Orthorhombic LiInS2 from first principles

LiInS2 was built from LiAlS2 (Pmmm; itself made from PtS by substitution) by replacing Al by In.

VASP relaxed the cell in PBEsol, with PBE PAW potentials (Li_sv, S, In_d), a 520 eV cutoff, Gaussian smearing of 0.1 eV. That geometry also served for the hybrid HSE06@PBE (GPAW) and SCAN (GPAW). A copy was also relaxed with the machine-learned potential PET-OMAD-S.

Computing times, on virtual CPUs of a shared server
Method | k-points | One run
PBEsol (VASP) | 10×11×6 | not given
SCAN (GPAW) | 10×11×6 | 3 min on 4 CPUs
HSE06@PBE (GPAW) | 5×6×3 | 92 s on 2 CPUs
PET-OMAD-S | n/a | under 1 s on 1 CPU
One run is the wall time to compute the 4-atom cell from scratch, at fixed geometry with those k-points, plus any analysis of its bands, orbitals and charges, which differs between methods.

A machine-learned potential finds that this structure, once disturbed, distorts and gains at least 266 meV per atom. The HSE06@PBE k-mesh misses a band edge, which was reached by a step of 0.26 eV along the PBEsol bands. The formation energy's elemental references include the S8 molecule.

Property | Method and value
Band gap (eV) | PBEsol gives 0.14, HSE06@PBE gives 0.96, SCAN gives 0.41
Formation energy (eV/atom) | PBEsol gives −0.600, PET-OMAD-S gives −0.611
Volume per atom (Å³) | PBEsol gives 24.12, PET-OMAD-S gives 23.76
Highest TO phonon at Γ (cm⁻¹) | PBEsol gives 324, PET-OMAD-S gives 312

The PBEsol gap is so narrow that the bands may be crossed or inverted.

A sample of this composition has been made, with a cell that fits Pna21 (quoted by Fossier et al., 2004).

At 0 K, PBEsol finds it unstable, with imaginary vibration at the zone centre (down to 85i cm⁻¹).

data_LiInS2
_symmetry_space_group_name_H-M 'Pmmm'
_symmetry_Int_Tables_number 47
_cell_length_a 3.628
_cell_length_b 3.888
_cell_length_c 6.839
_cell_angle_alpha 90
_cell_angle_beta 90
_cell_angle_gamma 90
loop_
_atom_site_label
_atom_site_fract_x
_atom_site_fract_y
_atom_site_fract_z
Li1 0 0.5 0.5
In1 0.5 0 0
S1 0 0 0.2538

Li has 4 S at 2.57 Å; In has 4 S at 2.51 Å.